Relaxed structures: AlP

One point defect at a time was put into AlP: P vacancy; Al vacancy; P-on-Al antisite. The perfect cell has 54 atoms. Its lattice was held, and the atoms relaxed.

A neutral P-on-Al antisite in AlP (F-43m), 54-atom cell, relaxed in PBE (VASP):
{"group": "F-43m", "cell": {"a": 16.516}, "sites": [["Al", "16e", 0.1667, 0.1667, 0.3333], ["Al", "16e", 0.1667, 0.1667, 0.6667], ["Al", "24f", 0, 0, 0.3334], ["Al", "48h", 0.0004, 0.1668, 0.1668], ["P", "4a", 0, 0, 0], ["P", "4c", 0.25, 0.25, 0.25], ["P", "16e", 0.0834, 0.0834, 0.5834], ["P", "16e", 0.0845, 0.0845, 0.9155], ["P", "24g", 0.0833, 0.25, 0.75], ["P", "48h", 0.0833, 0.0833, 0.25]]}
